Relaxed structures: ZrOs

The amount of Co in ZrOs was varied, by putting it in place of one Os atom in cells of 32, 16 and 8 atoms. In each cell the atoms and the lattice relaxed.

Co substituting for Os in ZrOs (Pm-3m), 6.25% Co, spin-polarized, relaxed in PBE:
{"group": "Fm-3m", "cell": {"a": 13.113}, "sites": [["Co", "4a", 0, 0, 0], ["Os", "4b", 0, 0, 0.5], ["Os", "8c", 0.25, 0.25, 0.25], ["Os", "24d", 0, 0.25, 0.25], ["Os", "24e", 0, 0, 0.2497], ["Zr", "32f", 0.1242, 0.1242, 0.1242], ["Zr", "32f", 0.1251, 0.1251, 0.3749]]}

Co substituting for Os in ZrOs (Pm-3m), 12.5% Co, spin-polarized, relaxed in PBE:
{"group": "Pm-3m", "cell": {"a": 6.548}, "sites": [["Co", "1a", 0, 0, 0], ["Os", "1b", 0.5, 0.5, 0.5], ["Os", "3c", 0, 0.5, 0.5], ["Os", "3d", 0, 0, 0.5], ["Zr", "8g", 0.2489, 0.2489, 0.2489]]}

Co substituting for Os in ZrOs (Pm-3m), 25% Co, spin-polarized, relaxed in PBE:
{"group": "Im-3m", "cell": {"a": 6.537}, "sites": [["Co", "2a", 0, 0, 0], ["Os", "6b", 0, 0, 0.5], ["Zr", "8c", 0.25, 0.25, 0.25]]}
